PtV2SnS8 (P2/m)

PtV2SnS8 was modelled from TiV2SnS8 (P2/m; itself made from SnS2 by substitution) by replacing Ti by Pt.

The geometry is from rVV10 (our DFT code, 420 eV cutoff) under symmetry constraints. Values from the hybrid HSE06+D3(BJ) (our DFT code) follow a separate relaxation.

Computing times, on virtual CPUs of a shared AMD EPYC server
Method | k-points | One run
rVV10 (our DFT code) | 5×9×3 | 84 s on 1 CPU
r2SCAN+D3(BJ) (our DFT code) | 5×9×3 | 1.7 min on 1 CPU
HISS (our DFT code) | 3×5×2 | 3.8 min on 2 CPUs
HSE06+D3(BJ) (our DFT code) | 5×9×3 | 95 s on 8 CPUs
PBEsol+DMFT (w2dynamics) | 10×6×4 | not given
One run is the wall time to compute the 12-atom cell from scratch, at fixed geometry with those k-points, plus any analysis of its bands, orbitals and charges, which differs between methods. DMFT's k-points and times are for primitive cells, which can have fewer atoms, and one run covers its bands and all the iterations of its loop.

The formation energy's elemental references include the S8 molecule. HSE06+D3(BJ) (our DFT code): In tests on layered crystals, this functional made a layer's own lattice about 1% too small, and put the layers about 3% too close. HSE06+D3(BJ) tends to make a metal's bands too wide and its moments too large, so a GGA is often nearer to measurement. Bulk PtV2SnS8 was computed with parallel spins. At its relaxed geometry under rVV10, the lower of two antiparallel starts ends about 45 meV per magnetic atom higher, and no other order was tried. The geometry comes from the rVV10 functional, which tends to make lattice constants too large, by up to about 3%.

data_PtV2SnS8
_symmetry_space_group_name_H-M 'P2/m'
_symmetry_Int_Tables_number 10
_cell_length_a 6.256
_cell_length_b 3.498
_cell_length_c 10.907
_cell_angle_alpha 90
_cell_angle_beta 90.38
_cell_angle_gamma 90
loop_
_atom_site_label
_atom_site_fract_x
_atom_site_fract_y
_atom_site_fract_z
S1 0.8033 0.5 0.1324
S2 0.3344 0 0.6197
S3 0.1711 0.5 0.3803
S4 0.3522 0 0.1292
Pt1 0 0 0.5
V1 0.5 0.5 0
V2 0.5 0.5 0.5
Sn1 0 0 0

Formation energy (eV/atom): rVV10 gives −0.639, HSE06+D3(BJ) gives −0.761
Spin moment per atom (μB): rVV10 gives 0.15, HSE06+D3(BJ) gives 0.17
Volume per atom (Å³): rVV10 gives 19.89, HSE06+D3(BJ) gives 18.35
Bulk modulus (GPa): rVV10 gives 46

It has no band gap in rVV10, and the states at the Fermi level are mainly V d and S p. It has none in HSE06+D3(BJ) either. BEEF-vdW in the program VASP disagrees on the volume per atom, giving 21.68 Å³. Dynamical mean-field theory (PBEsol+DMFT in w2dynamics; U = 4.9 eV and J = 0.64 eV on V d; a static U of 3 eV on S p) describes the paramagnet at 600 K. Such results depend on U and J, and some true Mott insulators stay metals. The paramagnet is a metal whose quasiparticles are damped, so its mass enhancement is rough. It has a mass enhancement of 2.0 and unscreened d moments of up to 1.2 μB.

At 0 K, rVV10 finds it unstable, with imaginary vibration at the zone centre (down to 97i cm⁻¹).